Relaxed structures: BAlN2

Films of BAlN2 with (010) faces were cut to different thicknesses. Each has the bulk's composition, and bare surfaces. Indices refer to the conventional cell of the ordered crystal (Pmn21). The in-plane lattice was held at the bulk's, and all atoms relaxed.

The (010) surface of BAlN2 (Pmn21), 5.0 Å film, relaxed in PBEsol (Quantum ESPRESSO):
8
Lattice="4.5016 0 0 0 2.8215 0 0 0 17.0702" pbc="T T F"
Al 0.008 0 6.512
N 2.638 0 6.621
B 2.266 0 8.098
N 0.669 0 8.299
N 2.92 1.411 8.771
B 0.015 1.411 8.973
N 0.387 1.411 10.449
Al 2.259 1.411 10.558

The (010) surface of BAlN2 (Pmn21), 10.1 Å film, relaxed in PBEsol (Quantum ESPRESSO):
16
Lattice="4.5016 0 0 0 2.8215 0 0 0 22.1141" pbc="T T F"
Al 4.496 0 6.51
N 2.623 0 6.599
B 2.265 0 8.091
N 0.656 0 8.287
N 2.911 1.411 8.791
B 0.012 1.411 8.952
N 0.423 1.411 10.443
Al 2.278 1.411 10.565
Al 0.028 0 11.549
N 2.674 0 11.672
B 2.263 0 13.162
N 0.66 0 13.323
N 2.907 1.411 13.827
B 0.015 1.411 14.023
N 0.372 1.411 15.515
Al 2.245 1.411 15.604

The (010) surface of BAlN2 (Pmn21), 15.1 Å film, relaxed in PBEsol (Quantum ESPRESSO):
24
Lattice="4.5016 0 0 0 2.8215 0 0 0 27.1581" pbc="T T F"
Al 4.494 0 6.509
N 2.621 0 6.599
B 2.263 0 8.091
N 0.653 0 8.286
N 2.908 1.411 8.791
B 0.009 1.411 8.951
N 0.42 1.411 10.441
Al 2.276 1.411 10.565
Al 0.023 0 11.545
N 2.67 0 11.673
B 2.261 0 13.163
N 0.649 0 13.32
N 2.9 1.411 13.838
B 0.011 1.411 13.995
N 0.419 1.411 15.485
Al 2.274 1.411 15.613
Al 0.025 0 16.593
N 2.671 0 16.717
B 2.26 0 18.207
N 0.657 0 18.367
N 2.904 1.411 18.872
B 0.012 1.411 19.067
N 0.37 1.411 20.559
Al 2.243 1.411 20.649

The (010) surface of BAlN2 (Pmn21), 20.2 Å film, relaxed in PBEsol (Quantum ESPRESSO):
32
Lattice="4.5016 0 0 0 2.8215 0 0 0 32.202" pbc="T T F"
Al 4.492 0 6.508
N 2.62 0 6.598
B 2.261 0 8.091
N 0.652 0 8.286
N 2.907 1.411 8.791
B 0.008 1.411 8.951
N 0.419 1.411 10.441
Al 2.275 1.411 10.565
Al 0.022 0 11.544
N 2.668 0 11.672
B 2.26 0 13.162
N 0.647 0 13.319
N 2.898 1.411 13.838
B 0.009 1.411 13.994
N 0.417 1.411 15.484
Al 2.273 1.411 15.614
Al 0.022 0 16.588
N 2.668 0 16.718
B 2.26 0 18.208
N 0.647 0 18.364
N 2.898 1.411 18.883
B 0.009 1.411 19.04
N 0.418 1.411 20.53
Al 2.273 1.411 20.658
Al 0.024 0 21.637
N 2.67 0 21.761
B 2.259 0 23.251
N 0.656 0 23.411
N 2.903 1.411 23.916
B 0.011 1.411 24.111
N 0.369 1.411 25.604
Al 2.242 1.411 25.694
